Relaxed structures: YScAu2Cd2

Biaxial strain was applied to YScAu2Cd2 in the (110) plane. Positive strain is tensile. Indices refer to the conventional cell of the ordered crystal (P4/mmm). The atoms and the rest of the lattice relaxed, so that the only stress is the imposed one.

YScAu2Cd2 (P4/mmm), relaxed in r2SCAN (VASP):
{"group": "P4/mmm", "cell": {"a": 3.683, "c": 9.271}, "sites": [["Au", "2h", 0.5, 0.5, 0.1767], ["Cd", "2g", 0, 0, 0.3342], ["Sc", "1d", 0.5, 0.5, 0.5], ["Y", "1a", 0, 0, 0]]}

YScAu2Cd2 (P4/mmm), relaxed in PBEsol (Quantum ESPRESSO):
{"group": "P4/mmm", "cell": {"a": 3.645, "c": 9.151}, "sites": [["Au", "2h", 0.5, 0.5, 0.1769], ["Cd", "2g", 0, 0, 0.3342], ["Sc", "1d", 0.5, 0.5, 0.5], ["Y", "1a", 0, 0, 0]]}

YScAu2Cd2 (P4/mmm), -3% biaxial strain in the (110) plane, relaxed in r2SCAN (VASP):
{"group": "Cmmm", "cell": {"a": 5.053, "b": 5.328, "c": 8.993}, "sites": [["Au", "4l", 0, 0.5, 0.1761], ["Cd", "4k", 0, 0, 0.3356], ["Sc", "2c", 0, 0.5, 0.5], ["Y", "2a", 0, 0, 0]]}

YScAu2Cd2 (P4/mmm), -3% biaxial strain in the (110) plane, relaxed in PBEsol (Quantum ESPRESSO):
{"group": "Cmmm", "cell": {"a": 5.0, "b": 5.268, "c": 8.877}, "sites": [["Au", "4l", 0, 0.5, 0.1763], ["Cd", "4k", 0, 0, 0.3355], ["Sc", "2c", 0, 0.5, 0.5], ["Y", "2a", 0, 0, 0]]}

YScAu2Cd2 (P4/mmm), -1.5% biaxial strain in the (110) plane, relaxed in r2SCAN (VASP):
{"group": "Cmmm", "cell": {"a": 5.131, "b": 5.266, "c": 9.132}, "sites": [["Au", "4l", 0, 0.5, 0.1764], ["Cd", "4k", 0, 0, 0.3349], ["Sc", "2c", 0, 0.5, 0.5], ["Y", "2a", 0, 0, 0]]}

YScAu2Cd2 (P4/mmm), -1.5% biaxial strain in the (110) plane, relaxed in PBEsol (Quantum ESPRESSO):
{"group": "Cmmm", "cell": {"a": 5.078, "b": 5.209, "c": 9.014}, "sites": [["Au", "4l", 0, 0.5, 0.1766], ["Cd", "4k", 0, 0, 0.3349], ["Sc", "2c", 0, 0.5, 0.5], ["Y", "2a", 0, 0, 0]]}

YScAu2Cd2 (P4/mmm), +1.5% biaxial strain in the (110) plane, relaxed in r2SCAN (VASP):
{"group": "Cmmm", "cell": {"a": 5.156, "b": 5.287, "c": 9.41}, "sites": [["Au", "4l", 0, 0.5, 0.1769], ["Cd", "4k", 0, 0, 0.3334], ["Sc", "2c", 0, 0.5, 0.5], ["Y", "2a", 0, 0, 0]]}

YScAu2Cd2 (P4/mmm), +1.5% biaxial strain in the (110) plane, relaxed in PBEsol (Quantum ESPRESSO):
{"group": "Cmmm", "cell": {"a": 5.105, "b": 5.232, "c": 9.288}, "sites": [["Au", "4l", 0, 0.5, 0.1771], ["Cd", "4k", 0, 0, 0.3334], ["Sc", "2c", 0, 0.5, 0.5], ["Y", "2a", 0, 0, 0]]}

YScAu2Cd2 (P4/mmm), +3% biaxial strain in the (110) plane, relaxed in r2SCAN (VASP):
{"group": "Cmmm", "cell": {"a": 5.105, "b": 5.365, "c": 9.549}, "sites": [["Au", "4l", 0, 0.5, 0.1769], ["Cd", "4k", 0, 0, 0.3325], ["Sc", "2c", 0, 0.5, 0.5], ["Y", "2a", 0, 0, 0]]}

YScAu2Cd2 (P4/mmm), +3% biaxial strain in the (110) plane, relaxed in PBEsol (Quantum ESPRESSO):
{"group": "Cmmm", "cell": {"a": 5.056, "b": 5.31, "c": 9.426}, "sites": [["Au", "4l", 0, 0.5, 0.1771], ["Cd", "4k", 0, 0, 0.3326], ["Sc", "2c", 0, 0.5, 0.5], ["Y", "2a", 0, 0, 0]]}

YScAu2Cd2 (P4/mmm), +3% biaxial strain in the (110) plane, other dimensions held, relaxed in r2SCAN (VASP):
{"group": "Cmmm", "cell": {"a": 5.209, "b": 5.365, "c": 9.549}, "sites": [["Au", "4l", 0, 0.5, 0.1762], ["Cd", "4k", 0, 0, 0.3328], ["Sc", "2c", 0, 0.5, 0.5], ["Y", "2a", 0, 0, 0]]}

YScAu2Cd2 (P4/mmm), +3% biaxial strain in the (110) plane, other dimensions held, relaxed in PBEsol (Quantum ESPRESSO):
{"group": "Cmmm", "cell": {"a": 5.155, "b": 5.31, "c": 9.426}, "sites": [["Au", "4l", 0, 0.5, 0.1767], ["Cd", "4k", 0, 0, 0.3326], ["Sc", "2c", 0, 0.5, 0.5], ["Y", "2a", 0, 0, 0]]}
